Relaxed structures: FeCoB

Films of FeCoB with (110) faces were cut to different thicknesses. Each has the bulk's composition, and bare surfaces. Indices refer to the conventional cell of the ordered crystal (Fmmm). On the tetragonal axes of the simpler crystal in which Fe and Co aren't told apart, (110) is of the type {112}. The in-plane lattice was held at the bulk's, and all atoms relaxed.

The (110) surface of FeCoB (Fmmm), 3.5 Å film, spin-polarized, relaxed in PBEsol:
12
Lattice="4.0398 0 0 0 7.1276 0 0 0 15.9511" pbc="T T F"
Fe 1.983 0 6.752
Co 2.962 2.325 7.067
Co 2.962 4.803 7.067
B 0.925 1.683 7.209
B 0.925 5.445 7.209
Fe 0.969 3.564 7.946
Fe 3.943 0 8.006
B 3.988 1.881 8.742
B 3.988 5.247 8.742
Co 1.95 1.239 8.884
Co 1.95 5.889 8.884
Fe 2.929 3.564 9.199
